WPtGe (P4/nmm)

WPtGe was derived from WPtCu (P4/nmm) by replacing Cu by Ge.

Method
The geometry is from r2SCAN (our DFT code, 500 eV cutoff) under symmetry constraints. Values from PBEsol (our DFT code) follow a separate relaxation.

Computing times, on virtual CPUs of a shared AMD EPYC server
Method | k-points | One run
r2SCAN (our DFT code) | 13×13×3 | 47 s on 1 CPU
PBEsol (our DFT code) | 13×13×3 | 34 s on 1 CPU
SCAN+rVV10 (VASP) | 13×13×3 | not given
LAK (VASP) | 13×13×3 | not given
HISS+SOC (our DFT code) | 11×11×3 | 2.1 min on 16 CPUs
HSE06 (our DFT code) | 11×11×3 | 48 s on 4 CPUs
One run is the wall time to compute the 6-atom cell from scratch, at fixed geometry with those k-points, plus any analysis of its bands, orbitals and charges, which differs between methods.

The plasma energy is the unscreened one, from the bands' slopes on the Fermi surface, which was sampled on a fine grid of its own, and not on the k-mesh. It is not the plasmon's energy, which is shifted by transitions between bands. Among metals that have been measured, Drude fits to optical data mostly come within 10% of such values for simple and noble metals. They are up to about 40% lower for transition metals and their compounds, and lower still for strongly correlated ones. The mean over directions is a root mean square, and can be far from the value in any one direction: here the values in the basal plane and along c differ by a factor of up to 2.0. Spin-orbit coupling can matter with Pt and W: in tests on metals with 5d elements, it lowered the plasma energy by 5% typically and 17% at most. The product ρλ of resistivity and mean free path follows from the Fermi surface alone, which was sampled on a fine grid of its own, and not on the k-mesh. It assumes one mean free path λ for all electrons, and gives neither ρ nor λ by itself. The smaller it is, the less resistivity a thin film's or wire's surfaces add. As a guide to real films it is rough: among metals that have been measured, fits to resistivity against thickness match it for some, and are larger for most, at times tenfold. The mean over directions is a harmonic one, and can be far from the value in any one direction: here the values in the basal plane and along c differ by a factor of up to 3.4. Spin-orbit coupling can matter with Pt and W: in tests on W and Pt, it raised ρλ by 10 to 25%.

Structure
The crystal is tetragonal (P4/nmm). Its primitive cell in extended XYZ format, in Å:
6
Lattice="2.7998 0 0 0 2.7998 0 0 0 12.4324" pbc="T T T"
Ge 1.4 0 4.993
Ge 0 1.4 7.439
W 1.4 0 1.085
W 0 1.4 11.348
Pt 1.4 0 9.45
Pt 0 1.4 2.982

Properties
Method | Formation energy (eV/atom) | Volume per atom (Å³) | Drude plasma energy (mean over directions), in eV | Resistivity times mean free path, ρλ (mean over directions), in 10⁻¹⁶ Ω m²
r2SCAN | 0.043 | 16.24 | 4.30 | 13.0
PBEsol | −0.070 | 15.91 | 4.46 | 12.1

It has no band gap in r2SCAN, and the states at the Fermi level are mainly W d and Pt d. It has none in HISS+SOC or HSE06 either.

Stability
At 0 K, PBEsol in the program VASP finds no imaginary vibration at the zone centre. In r2SCAN it is unstable against its elements.